Computed properties of Co7Ni2Cu (P3m1)

The starting structure is that of Co (P6_3/mmc), with 1/10 of the Co replaced by Cu and 1/5 of the Co replaced by Ni in one ordered arrangement.

How was it computed?
Structure relaxed by PBEsol in the program VASP. Also run on that structure: r2SCAN (VASP) and mBEEF (VASP). Relaxed separately: the machine-learned potential SevenNet-l3i5.

Computing times, on virtual CPUs of a shared Intel Xeon server
Method | k-points | One run
PBEsol (VASP) | 16×16×2 | not given
r2SCAN (VASP) | 16×16×2 | not given
mBEEF (VASP) | 16×16×2 | not given
SevenNet-l3i5 | n/a | 1 s on 1 CPU
PBEsol+DMFT (w2dynamics) | 22×22×2 | 32 min on 16 CPUs
One run is the wall time to compute the 10-atom cell from scratch, at fixed geometry with those k-points, plus any analysis of its bands, orbitals and charges, which differs between methods. DMFT's k-points and times are for primitive cells, which can have fewer atoms, and one run covers its bands and all the iterations of its loop.

mBEEF is a meta-GGA that was fitted to molecules, solids and adsorption together. The density of states is a broadened average over interpolated bands, and can be 20% or more from the value at the Fermi level itself. The spins were started parallel, and another order may lie lower. The k-mesh alone can make changes of about 3% in the density of states, so its trend here is hardly resolved.

What does the calculation predict?
Property | Method and value
Formation energy (eV/atom) | PBEsol gives 0.021, SevenNet-l3i5 gives −0.012
Spin moment per atom (μB) | PBEsol gives 1.22, r2SCAN gives 1.39, mBEEF gives 1.38
Volume per atom (Å³) | PBEsol gives 10.44, SevenNet-l3i5 gives 10.91
Bulk modulus (GPa) | SevenNet-l3i5 gives 172
Density of states at E_F (states/eV per atom) | PBEsol gives 0.87, r2SCAN gives 0.66, mBEEF gives 0.65

It has no band gap in PBEsol, and the states at the Fermi level are mainly Co d and Ni d. Dynamical mean-field theory (PBEsol+DMFT in w2dynamics; U = 7.3 eV and J = 0.88 eV on Co d; U = 8.5 eV and J = 0.93 eV on Ni d) describes the paramagnet at 600 K. Such results depend on U and J. The paramagnet is a Fermi liquid. It has a mass enhancement of 2.1 and unscreened d moments of up to 0.8 μB.

What is known of its stability?
At 0 K, SevenNet-l3i5 finds no imaginary vibration at the zone centre. In PBEsol it is unstable against its elements.

Where are the atoms?
The crystal is trigonal (P3m1). Its primitive cell in extended XYZ format, in Å:
10
Lattice="2.4551 0 0 -1.2275 2.1262 0 0 0 20.003" pbc="T T T"
Co 1.228 0.709 3.093
Co 0 1.417 5.04
Co 1.228 0.709 7.018
Co 1.228 0.709 11.022
Co 0 1.417 12.964
Co 0 1.417 16.982
Co 1.228 0.709 18.907
Ni 0 1.417 9.015
Ni 1.228 0.709 14.972
Cu 0 1.417 1